Relaxed structures: AgTaO3

Films of AgTaO3 with (100) faces were cut to different thicknesses. Each has the bulk's composition, and bare surfaces. The in-plane lattice was held at the bulk's, and all atoms relaxed.

AgTaO3 (P4/mbm), relaxed in HSE06 (VASP):
{"group": "P4/mbm", "cell": {"a": 5.549, "c": 3.961}, "sites": [["Ag", "2c", 0, 0.5, 0.5], ["O", "2b", 0, 0, 0.5], ["O", "4g", 0.2096, 0.7096, 0], ["Ta", "2a", 0, 0, 0]]}

AgTaO3 (P4/mbm), relaxed in PBEsol (VASP):
{"group": "P4/mbm", "cell": {"a": 5.51, "c": 3.959}, "sites": [["Ag", "2c", 0, 0.5, 0.5], ["O", "2b", 0, 0, 0.5], ["O", "4g", 0.1961, 0.6961, 0], ["Ta", "2a", 0, 0, 0]]}

AgTaO3 (P4/mbm), relaxed in r2SCAN (VASP):
{"group": "P4/mbm", "cell": {"a": 5.542, "c": 3.969}, "sites": [["Ag", "2c", 0, 0.5, 0.5], ["O", "2b", 0, 0, 0.5], ["O", "4g", 0.2032, 0.7032, 0], ["Ta", "2a", 0, 0, 0]]}

The (100) surface of AgTaO3 (P4/mbm), 5.5 Å film, relaxed in HSE06 (VASP):
10
Lattice="5.5495 0 0 0 3.9615 0 0 0 17.9154" pbc="T T F"
O 3.928 0 6.568
Ag 2.683 1.981 6.822
O 0.209 1.981 7.441
Ta 5.334 0 7.73
O 1.72 0 8.569
O 4.494 0 9.346
Ta 2.559 0 10.185
O 2.984 1.981 10.474
Ag 5.458 1.981 11.093
O 1.153 0 11.348

The (100) surface of AgTaO3 (P4/mbm), 5.5 Å film, relaxed in PBEsol (VASP):
10
Lattice="5.5101 0 0 0 3.9587 0 0 0 17.9154" pbc="T T F"
O 3.834 0 6.597
Ag 2.683 1.979 6.965
O 0.226 1.979 7.409
Ta 5.303 0 7.707
O 1.729 0 8.571
O 4.484 0 9.344
Ta 2.548 0 10.209
O 2.981 1.979 10.506
Ag 5.438 1.979 10.95
O 1.079 0 11.319

The (100) surface of AgTaO3 (P4/mbm), 5.5 Å film, relaxed in r2SCAN (VASP):
10
Lattice="5.5423 0 0 0 3.9689 0 0 0 17.9154" pbc="T T F"
O 3.891 0 6.586
Ag 2.685 1.984 6.953
O 0.213 1.984 7.432
Ta 5.33 0 7.718
O 1.738 0 8.561
O 4.509 0 9.354
Ta 2.558 0 10.198
O 2.984 1.984 10.483
Ag 5.456 1.984 10.963
O 1.12 0 11.33

The (100) surface of AgTaO3 (P4/mbm), 8.3 Å film, relaxed in HSE06 (VASP):
15
Lattice="5.5495 0 0 0 3.9615 0 0 0 20.6704" pbc="T T F"
O 4.105 0 6.52
Ag 2.824 1.981 6.962
O 0.319 1.981 7.425
Ta 5.496 0 7.698
O 1.767 0 8.661
O 4.506 0 9.279
Ta 2.775 0 10.335
Ag 0 1.981 10.335
O 2.775 1.981 10.335
O 1.043 0 11.392
O 3.782 0 12.009
Ta 0.054 0 12.972
O 5.23 1.981 13.246
Ag 2.726 1.981 13.709
O 1.445 0 14.15

The (100) surface of AgTaO3 (P4/mbm), 8.3 Å film, relaxed in PBEsol (VASP):
15
Lattice="5.5101 0 0 0 3.9587 0 0 0 20.6704" pbc="T T F"
O 3.978 0 6.593
Ag 2.81 1.979 7.121
O 0.313 1.979 7.399
Ta 5.452 0 7.696
O 1.786 0 8.631
O 4.515 0 9.323
Ta 2.755 0 10.335
Ag 0 1.979 10.335
O 2.755 1.979 10.335
O 0.995 0 11.348
O 3.724 0 12.04
Ta 0.059 0 12.975
O 5.197 1.979 13.272
Ag 2.7 1.979 13.549
O 1.532 0 14.077

The (100) surface of AgTaO3 (P4/mbm), 8.3 Å film, relaxed in r2SCAN (VASP):
15
Lattice="5.5423 0 0 0 3.9689 0 0 0 20.6704" pbc="T T F"
O 4.045 0 6.555
Ag 2.809 1.984 7.116
O 0.303 1.984 7.423
Ta 5.476 0 7.69
O 1.787 0 8.638
O 4.521 0 9.304
Ta 2.771 0 10.335
Ag 0 1.984 10.335
O 2.771 1.984 10.335
O 1.021 0 11.366
O 3.755 0 12.032
Ta 0.066 0 12.98
O 5.239 1.984 13.248
Ag 2.734 1.984 13.555
O 1.498 0 14.116

The (100) surface of AgTaO3 (P4/mbm), 11.0 Å film, relaxed in HSE06 (VASP):
20
Lattice="5.5495 0 0 0 3.9615 0 0 0 23.4254" pbc="T T F"
O 3.992 0 6.488
Ag 2.724 1.981 6.857
O 0.254 1.981 7.375
Ta 5.389 0 7.656
O 1.709 0 8.618
O 4.46 0 9.239
Ta 2.609 0 10.258
O 2.826 1.981 10.325
Ag 5.438 1.981 10.487
O 1.122 0 11.432
O 3.896 0 11.993
Ag 2.663 1.981 12.938
O 0.052 1.981 13.101
Ta 5.383 0 13.167
O 1.685 0 14.187
O 4.484 0 14.807
Ta 2.614 0 15.769
O 3.029 1.981 16.05
Ag 5.499 1.981 16.568
O 1.217 0 16.938

The (100) surface of AgTaO3 (P4/mbm), 11.0 Å film, relaxed in PBEsol (VASP):
20
Lattice="5.5101 0 0 0 3.9587 0 0 0 23.4254" pbc="T T F"
O 3.885 0 6.565
Ag 2.723 1.979 7.024
O 0.253 1.979 7.376
Ta 5.353 0 7.671
O 1.735 0 8.595
O 4.473 0 9.298
Ta 2.597 0 10.268
O 2.83 1.979 10.332
Ag 5.402 1.979 10.5
O 1.054 0 11.391
O 3.809 0 12.034
Ag 2.647 1.979 12.925
O 0.075 1.979 13.093
Ta 5.352 0 13.157
O 1.718 0 14.127
O 4.49 0 14.83
Ta 2.598 0 15.754
O 3.008 1.979 16.049
Ag 5.478 1.979 16.401
O 1.13 0 16.861

The (100) surface of AgTaO3 (P4/mbm), 11.0 Å film, relaxed in r2SCAN (VASP):
20
Lattice="5.5423 0 0 0 3.9689 0 0 0 23.4254" pbc="T T F"
O 3.942 0 6.528
Ag 2.723 1.984 7.011
O 0.244 1.984 7.384
Ta 5.378 0 7.658
O 1.735 0 8.596
O 4.484 0 9.273
Ta 2.611 0 10.26
O 2.83 1.984 10.325
Ag 5.437 1.984 10.487
O 1.098 0 11.414
O 3.869 0 12.012
Ag 2.665 1.984 12.938
O 0.059 1.984 13.101
Ta 5.383 0 13.166
O 1.713 0 14.152
O 4.507 0 14.829
Ta 2.606 0 15.768
O 3.015 1.984 16.041
Ag 5.494 1.984 16.415
O 1.171 0 16.898
